Relaxed structures: InAlAsSb

In InAlAsSb, every Sb atom was replaced by P or Bi. Each began in the structure of InAlAsSb, and the atoms and the lattice relaxed within its symmetry.

InAlAsSb (Pmmn), relaxed in PBEsol (VASP):
{"group": "Pmmn", "origin": 2, "cell": {"a": 4.881, "b": 5.643, "c": 6.511}, "sites": [["Al", "2a", 0.25, 0.25, 0.1471], ["As", "2b", 0.25, 0.75, 0.6457], ["In", "2a", 0.25, 0.25, 0.6136], ["Sb", "2b", 0.25, 0.75, 0.1036]]}

InAlAsP (Pmmn), unstable to distortion according to a learned potential, relaxed in PBEsol (VASP):
{"group": "Pmmn", "origin": 2, "cell": {"a": 3.734, "b": 5.388, "c": 7.706}, "sites": [["Al", "2a", 0.25, 0.25, 0.1009], ["As", "2b", 0.25, 0.75, 0.6572], ["In", "2a", 0.25, 0.25, 0.6279], ["P", "2b", 0.25, 0.75, 0.1077]]}

InAlAsBi (Pmmn), held on the lattice of InAlAsSb, relaxed in PBEsol (VASP):
{"group": "Pmmn", "origin": 2, "cell": {"a": 4.882, "b": 5.643, "c": 6.509}, "sites": [["Al", "2a", 0.25, 0.25, 0.1681], ["As", "2b", 0.25, 0.75, 0.6352], ["Bi", "2b", 0.25, 0.75, 0.1024], ["In", "2a", 0.25, 0.25, 0.616]]}
